Relaxed structures: HfZr2TiO8

In HfZr2TiO8, every Ti atom was replaced by V, Ge, Nb or Sn. Each began in the structure of HfZr2TiO8, and the atoms and the lattice relaxed within its symmetry.

HfZr2SnO8 (Pmm2), held on the lattice of HfZr2TiO8, relaxed in PBE:
{"group": "Pmm2", "cell": {"a": 3.564, "b": 3.567, "c": 10.544}, "sites": [["Hf", "1d", 0.5, 0.5, 0.9981], ["O", "1b", 0, 0.5, 0.1524], ["O", "1b", 0, 0.5, 0.4057], ["O", "1b", 0, 0.5, 0.6533], ["O", "1b", 0, 0.5, 0.9023], ["O", "1c", 0.5, 0, 0.0936], ["O", "1c", 0.5, 0, 0.3466], ["O", "1c", 0.5, 0, 0.5987], ["O", "1c", 0.5, 0, 0.8476], ["Sn", "1a", 0, 0, 0.2494], ["Zr", "1a", 0, 0, 0.7502], ["Zr", "1d", 0.5, 0.5, 0.502]]}
